Relaxed structures: YSc5N6

Films of YSc5N6 with (100) faces were cut to different thicknesses. Each has the bulk's composition, and bare surfaces. The in-plane lattice was held at the bulk's, and all atoms relaxed.

YSc5N6 (C2/m), relaxed in PBE (VASP):
{"group": "C2/m", "cell": {"a": 14.143, "b": 3.245, "c": 6.496, "beta": 103.26}, "sites": [["N", "4i", 0.0004, 0.5, 0.2619], ["N", "4i", 0.1682, 0, 0.5835], ["N", "4i", 0.1713, 0, 0.0866], ["Sc", "2c", 0, 0, 0.5], ["Sc", "4i", 0.1687, 0.5, 0.3378], ["Sc", "4i", 0.1692, 0.5, 0.8312], ["Y", "2a", 0, 0, 0]]}

The (100) surface of YSc5N6 (C2/m), 6.9 Å film, relaxed in PBE (VASP):
12
Lattice="3.245 0 0 0 6.4958 0 0 0 17.7165" pbc="T T F"
N 1.623 1.621 6.54
Sc 0 3.267 6.609
N 1.623 4.869 6.609
Sc 0 6.472 6.609
Y 1.623 1.622 8.858
N 0 3.319 8.858
Sc 1.623 4.87 8.858
N 0 6.42 8.858
Sc 0 3.267 11.107
N 1.623 4.87 11.108
Sc 0 6.472 11.107
N 1.623 1.622 11.177

The (100) surface of YSc5N6 (C2/m), 13.8 Å film, relaxed in PBE (VASP):
24
Lattice="3.245 0 0 0 6.4958 0 0 0 24.5997" pbc="T T F"
N 1.623 1.608 6.543
Sc 0 3.273 6.606
N 1.623 4.859 6.609
Sc 0 6.481 6.605
N 0 3.324 8.839
Sc 1.623 4.87 8.845
N 0 6.422 8.843
Y 1.623 1.624 8.861
N 1.623 1.609 11.22
Sc 0 3.272 11.189
N 1.623 4.869 11.175
Sc 0 6.472 11.182
Sc 1.623 1.593 13.411
N 0 3.256 13.38
Sc 1.623 4.889 13.418
N 0 6.491 13.424
Y 0 3.241 15.738
N 1.623 1.541 15.761
N 1.623 4.939 15.756
Sc 0 6.491 15.754
N 0 0.006 17.99
Sc 1.623 1.592 17.994
Sc 1.623 4.879 17.994
N 0 3.257 18.057

The (100) surface of YSc5N6 (C2/m), 20.6 Å film, relaxed in PBE (VASP):
36
Lattice="3.245 0 0 0 6.4958 0 0 0 31.4829" pbc="T T F"
N 1.623 1.619 6.544
Sc 0 3.267 6.608
N 1.623 4.868 6.61
Sc 0 6.474 6.609
N 0 3.32 8.837
Sc 1.623 4.869 8.849
N 0 6.419 8.842
Y 1.623 1.622 8.864
N 1.623 1.614 11.22
Sc 0 3.269 11.193
N 1.623 4.873 11.175
Sc 0 6.469 11.186
Sc 1.623 1.598 13.415
N 0 3.251 13.383
Sc 1.623 4.89 13.422
N 0 6.488 13.425
N 1.623 1.543 15.746
Y 0 3.243 15.741
N 1.623 4.944 15.736
Sc 0 6.491 15.741
Sc 1.623 1.596 18.061
N 0 3.236 18.1
Sc 1.623 4.888 18.068
N 0 6.494 18.058
Sc 0 0.017 20.297
N 1.623 1.614 20.308
Sc 0 3.218 20.29
N 1.623 4.873 20.263
N 0 0.068 22.641
Sc 1.623 1.618 22.634
N 0 3.166 22.646
Y 1.623 4.864 22.619
Sc 0 0.012 24.874
N 1.623 1.618 24.873
Sc 0 3.22 24.875
N 1.623 4.868 24.939
